Relaxed structures: InGeSb

In InGeSb, every Sb atom was replaced by P, As or Bi. Each began in the structure of InGeSb, and the atoms and the lattice relaxed within its symmetry.

InGeSb (Cm), relaxed in PBEsol:
{"group": "Cm", "cell": {"a": 6.373, "b": 5.669, "c": 8.219, "beta": 103.5}, "sites": [["Ge", "2a", 0.3239, 0, 0.3225], ["Ge", "2a", 0.4378, 0, 0.9393], ["In", "2a", 0.0125, 0, 0.9903], ["In", "2a", 0.0973, 0, 0.5865], ["Sb", "2a", 0.1389, 0.5, 0.6758], ["Sb", "2a", 0.239, 0.5, 0.2588]]}

InGeSb (Cm), relaxed in r2SCAN:
{"group": "Cm", "cell": {"a": 6.407, "b": 5.667, "c": 8.455, "beta": 102.99}, "sites": [["Ge", "2a", 0.3079, 0, 0.3125], ["Ge", "2a", 0.4469, 0, 0.9444], ["In", "2a", 0.0181, 0, 0.987], ["In", "2a", 0.1111, 0, 0.581], ["Sb", "2a", 0.142, 0.5, 0.6877], ["Sb", "2a", 0.2233, 0.5, 0.2607]]}

InGeSb (Cm), relaxed in HSE06:
{"group": "Cm", "cell": {"a": 6.429, "b": 5.615, "c": 8.399, "beta": 102.68}, "sites": [["Ge", "2a", 0.321, 0, 0.3219], ["Ge", "2a", 0.4418, 0, 0.9409], ["In", "2a", 0.017, 0, 0.989], ["In", "2a", 0.0974, 0, 0.5802], ["Sb", "2a", 0.143, 0.5, 0.686], ["Sb", "2a", 0.2292, 0.5, 0.2553]]}

InGeSb (Cm), relaxed in HISS:
{"group": "Cm", "cell": {"a": 6.372, "b": 5.583, "c": 8.441, "beta": 102.15}, "sites": [["Ge", "2a", 0.3067, 0, 0.313], ["Ge", "2a", 0.4464, 0, 0.9447], ["In", "2a", 0.0189, 0, 0.9865], ["In", "2a", 0.1121, 0, 0.5807], ["Sb", "2a", 0.1474, 0.5, 0.6918], ["Sb", "2a", 0.218, 0.5, 0.2566]]}

InGeP (Cm), unstable to distortion according to a learned potential, relaxed in PBEsol:
{"group": "Cm", "cell": {"a": 5.906, "b": 5.332, "c": 8.022, "beta": 106.11}, "sites": [["Ge", "2a", 0.4034, 0, 0.3124], ["Ge", "2a", 0.4456, 0, 0.9023], ["In", "2a", 0.0305, 0, 0.6217], ["In", "2a", 0.4803, 0.5, 0.0115], ["P", "2a", 0.0829, 0.5, 0.638], ["P", "2a", 0.3068, 0.5, 0.2874]]}

InGeP (Cm), unstable to distortion according to a learned potential, relaxed in r2SCAN:
{"group": "Cm", "cell": {"a": 5.992, "b": 5.359, "c": 8.148, "beta": 105.07}, "sites": [["Ge", "2a", 0.4198, 0, 0.3166], ["Ge", "2a", 0.4373, 0, 0.8885], ["In", "2a", 0.0286, 0, 0.6276], ["In", "2a", 0.4573, 0.5, 0.0106], ["P", "2a", 0.0853, 0.5, 0.6331], ["P", "2a", 0.3212, 0.5, 0.2969]]}

InGeBi (Cm), relaxed in PBEsol:
{"group": "Cm", "cell": {"a": 6.532, "b": 5.784, "c": 8.403, "beta": 104.14}, "sites": [["Bi", "2a", 0.1432, 0.5, 0.6802], ["Bi", "2a", 0.2333, 0.5, 0.2583], ["Ge", "2a", 0.3152, 0, 0.3213], ["Ge", "2a", 0.4264, 0, 0.9373], ["In", "2a", 0.0197, 0, 0.9924], ["In", "2a", 0.1116, 0, 0.5838]]}

InGeBi (Cm), relaxed in r2SCAN:
{"group": "Cm", "cell": {"a": 6.637, "b": 5.798, "c": 8.792, "beta": 105.74}, "sites": [["Bi", "2a", 0.1477, 0.5, 0.6953], ["Bi", "2a", 0.1913, 0.5, 0.2746], ["Ge", "2a", 0.2755, 0, 0.303], ["Ge", "2a", 0.4536, 0, 0.9453], ["In", "2a", 0.046, 0, 0.9776], ["In", "2a", 0.1353, 0, 0.5774]]}

InGeBi (Cm), relaxed in HSE06:
{"group": "Cm", "cell": {"a": 6.595, "b": 5.735, "c": 8.589, "beta": 103.44}, "sites": [["Bi", "2a", 0.1408, 0.5, 0.6897], ["Bi", "2a", 0.2252, 0.5, 0.2568], ["Ge", "2a", 0.3142, 0, 0.3191], ["Ge", "2a", 0.4308, 0, 0.941], ["In", "2a", 0.024, 0, 0.9893], ["In", "2a", 0.1144, 0, 0.5775]]}

InGeBi (Cm), relaxed in HISS:
{"group": "Cm", "cell": {"a": 6.565, "b": 5.702, "c": 8.62, "beta": 103.23}, "sites": [["Bi", "2a", 0.1434, 0.5, 0.694], ["Bi", "2a", 0.2143, 0.5, 0.2596], ["Ge", "2a", 0.3015, 0, 0.3115], ["Ge", "2a", 0.436, 0, 0.9438], ["In", "2a", 0.0273, 0, 0.9868], ["In", "2a", 0.1269, 0, 0.5776]]}

InGeBi (Cm), held on the lattice of InGeSb, relaxed in PBEsol:
{"group": "Cm", "cell": {"a": 6.372, "b": 5.669, "c": 8.22, "beta": 103.5}, "sites": [["Bi", "2a", 0.1443, 0.5, 0.6767], ["Bi", "2a", 0.2398, 0.5, 0.259], ["Ge", "2a", 0.3126, 0, 0.3207], ["Ge", "2a", 0.4262, 0, 0.9393], ["In", "2a", 0.0164, 0, 0.991], ["In", "2a", 0.1101, 0, 0.5867]]}

InGeBi (Cm), held on the lattice of InGeSb, relaxed in r2SCAN:
{"group": "Cm", "cell": {"a": 6.406, "b": 5.667, "c": 8.458, "beta": 102.97}, "sites": [["Bi", "2a", 0.1463, 0.5, 0.6857], ["Bi", "2a", 0.2281, 0.5, 0.259], ["Ge", "2a", 0.3045, 0, 0.3158], ["Ge", "2a", 0.4328, 0, 0.9412], ["In", "2a", 0.0216, 0, 0.991], ["In", "2a", 0.1162, 0, 0.5805]]}

InGeBi (Cm), held on the lattice of InGeSb, relaxed in HSE06:
{"group": "Cm", "cell": {"a": 6.431, "b": 5.618, "c": 8.39, "beta": 102.74}, "sites": [["Bi", "2a", 0.1449, 0.5, 0.6857], ["Bi", "2a", 0.233, 0.5, 0.2547], ["Ge", "2a", 0.3157, 0, 0.3227], ["Ge", "2a", 0.4283, 0, 0.9399], ["In", "2a", 0.0208, 0, 0.9911], ["In", "2a", 0.1067, 0, 0.5792]]}

InGeBi (Cm), held on the lattice of InGeSb, relaxed in HISS:
{"group": "Cm", "cell": {"a": 6.362, "b": 5.58, "c": 8.461, "beta": 101.81}, "sites": [["Bi", "2a", 0.148, 0.5, 0.6891], ["Bi", "2a", 0.2273, 0.5, 0.2552], ["Ge", "2a", 0.3065, 0, 0.317], ["Ge", "2a", 0.434, 0, 0.9439], ["In", "2a", 0.0211, 0, 0.9895], ["In", "2a", 0.1125, 0, 0.5786]]}
